Magnetic moments of Tl2NiAlF7 (Imma)

The starting structure is that of Na2NiAlF7 (Imma), with Na replaced by Tl.

VASP relaxed the atoms and the lattice in PBE+U, with PBE PAW potentials (F, Al, Ni_pv, Tl_d), a 520 eV cutoff, Gaussian smearing of 0.05 eV, U = 6.2 eV on Ni d and 4×4×4 k-points along the computed cell's own vectors. r2SCAN was run once at that geometry, with no U, from the same starting spins. The spins are collinear and spin–orbit coupling is left out, so no moment has an orbital part. An atom's moment is the part within a sphere round it, so the atoms' moments needn't add up to the cell's. In a test, such moments on V to Ni lay typically 0.2 to 0.4 μB from measured ordered moments. In a test, a search of spin orders like the one below ended with antiparallel spins for three in four known antiferromagnets, and with parallel ones for seven in eight ferromagnets.

Computing times, on virtual CPUs of a shared Intel Xeon server
Method | k-points | Work | Runs | Total CPU time
PBE+U (VASP) | 4×4×4 | 1 cell of 22 atoms, relaxed | 5 | 3.7 h
r2SCAN (VASP) | 4×4×4 | 1 cell of 22 atoms, fixed geometry | 1 | 1.9 h
A total includes any relaxation, mostly from another method's geometry, and further runs for band edges, spin states, other properties or references, whose cells and meshes can differ.

The PBE+U formation energy is against the pure elements, each relaxed by the same method but with no U on Ni. It includes the fitted corrections of Wang et al. (2021) that the Materials Project uses: −0.462 eV for each F and −2.541 eV for each Ni. In a test on known compounds, such values lay typically 0.05 eV per atom from measured enthalpies, and over 0.18 in one case of ten. It doesn't show whether the crystal is stable against other compounds.

Property | Method and value
Net spin moment of the 22-atom cell | PBE+U gives 0.00 μB, r2SCAN gives 0.00 μB
Formation energy | PBE+U gives −2.792 eV/atom
Volume | PBE+U gives 15.05 Å³ per atom

In PBE+U the state given has antiparallel spins that cancel, and a gap at the computed k-points. Its spins started with sizes of 3 μB on Ni. The crystal was first relaxed from a start with parallel spins, and one other pattern of signs was then tried at that geometry. That lay 5 meV per atom of Ni below the first state, so it was relaxed in its turn and is the one given. The first had parallel spins, with a net moment of 4.00 μB for this cell. So small a difference leaves the true order open. The relaxation kept the symmetry of the atoms and their starting spins. Any distortions of under 0.02 Å were then averaged out.

The crystal is orthorhombic (Imma). Its 22-atom cell in extended XYZ format, in Å:
22
Lattice="-3.8362 5.2553 4.1069 3.8362 -5.2553 4.1069 3.8362 5.2553 -4.1069" pbc="T T T"
F 2.509 6.424 -0.649
F 2.509 1.169 0.649
F 3.836 2.628 2.816
F 3.836 -0.855 1.565
F 1.327 1.169 3.458
F 3.836 4.4 -1.565
F 0 2.628 1.291
F 0 6.11 2.542
F 0 0.855 5.672
F 2.509 4.086 0.649
F 5.163 1.169 0.649
F 1.327 -1.169 4.756
F 1.327 4.086 3.458
F -1.327 4.086 3.458
Al 0 0 4.107
Al 3.836 0 0
Ni -1.918 2.628 2.053
Ni 1.918 2.628 2.053
Tl 1.918 2.628 -2.053
Tl 1.918 -2.628 2.053
Tl 0 0 0
Tl 0 5.255 0

Spin moments in μB, in the same order of atoms:
PBE+U: 0.02 −0.02 0.00 0.00 −0.02 0.00 0.00 0.00 0.00 −0.02 0.02 0.02 −0.02 0.02 0.00 0.00 1.86 −1.86 0.00 0.00 0.00 0.00
r2SCAN: 0.02 −0.02 0.00 0.00 −0.02 0.00 0.00 0.00 0.00 −0.02 0.02 0.02 −0.02 0.02 0.00 0.00 1.78 −1.78 0.00 0.00 0.00 0.00